Relaxed structures: VWN2

In VWN2, every V atom was replaced by Cr, Hf or Ta. Each began in the structure of VWN2, and the atoms and the lattice relaxed within its symmetry.

CrWN2 (P-6m2), spin-polarized, not the ground state, unstable to distortion according to a learned potential, relaxed in PBE (Quantum ESPRESSO):
{"group": "P-6m2", "cell": {"a": 2.835, "c": 5.45}, "sites": [["Cr", "1b", 0, 0, 0.5], ["N", "2i", "2/3", "1/3", 0.2526], ["W", "1a", 0, 0, 0]]}

HfWN2 (P-6m2), held on the lattice of VWN2, relaxed in PBE (Quantum ESPRESSO):
{"group": "P-6m2", "cell": {"a": 2.83, "c": 5.503}, "sites": [["Hf", "1b", 0, 0, 0.5], ["N", "2i", "2/3", "1/3", 0.2349], ["W", "1a", 0, 0, 0]]}
